Monoclinic MnBi2S4 from first principles

The starting structure is a calculated one from the Open Quantum Materials Database.

How was it computed?
We optimised the atoms and lattice with plane-wave r2SCAN in VASP, keeping the symmetry. We then ran G0W0@r2SCAN (VASP) and TASK (VASP) on the result. For comparison we relaxed it with PBEsol (Quantum ESPRESSO).

Computing times, on virtual CPUs of a shared Intel Xeon server
Method | k-points | One run
r2SCAN (VASP) | 7×7×2 | not given
PBEsol (Quantum ESPRESSO) | 7×7×2 | 21 min on 16 CPUs
TASK (VASP) | 7×7×2 | not given
G0W0@r2SCAN (VASP) | 4×4×1 | not given
One run is the wall time to compute the 14-atom cell from scratch, at fixed geometry with those k-points, plus any analysis of its bands, orbitals and charges, which differs between methods.

The G0W0@r2SCAN k-mesh misses a band edge, which was reached by a step of 0.13 eV along the r2SCAN bands. Spin-orbit coupling is left out of the properties listed below, though the crystal holds Bi. The formation energy's elemental references include antiferromagnetic fcc Mn and the S8 molecule. TASK is a meta-GGA for band gaps, whose exchange depends strongly on the kinetic energy density, with LDA correlation. The spins were started parallel.

Where are the atoms?
data_MnBi2S4
_symmetry_space_group_name_H-M 'C2/m'
_symmetry_Int_Tables_number 12
_cell_length_a 12.711
_cell_length_b 3.92
_cell_length_c 14.893
_cell_angle_alpha 90
_cell_angle_beta 115.05
_cell_angle_gamma 90
loop_
_atom_site_label
_atom_site_fract_x
_atom_site_fract_y
_atom_site_fract_z
S1 0.01 0 0.1705
S2 0.1654 0 0.6761
S3 0.6564 0 0.0405
S4 0.3956 0 0.5495
Mn1 0 0 0
Mn2 0 0 0.5
Bi1 0.2192 0 0.3694
Bi2 0.3511 0 0.138

Mn has 6 S at 2.49 to 2.67 Å.

What does the calculation predict?
Band gap (eV): r2SCAN gives 1.20, G0W0@r2SCAN gives 1.59, PBEsol gives 0.27, TASK gives 1.93
Formation energy (eV/atom): r2SCAN gives −0.627, PBEsol gives −0.444
Spin moment per atom (μB): r2SCAN gives 0.71, PBEsol gives 0.71, TASK gives 0.71
Volume per atom (Å³): r2SCAN gives 24.01, PBEsol gives 22.53
Harmonic-mean electron mass (m_e): r2SCAN gives 0.350
Harmonic-mean hole mass (m_e): r2SCAN gives 0.58

In r2SCAN the valence edge is mainly S p and Mn d.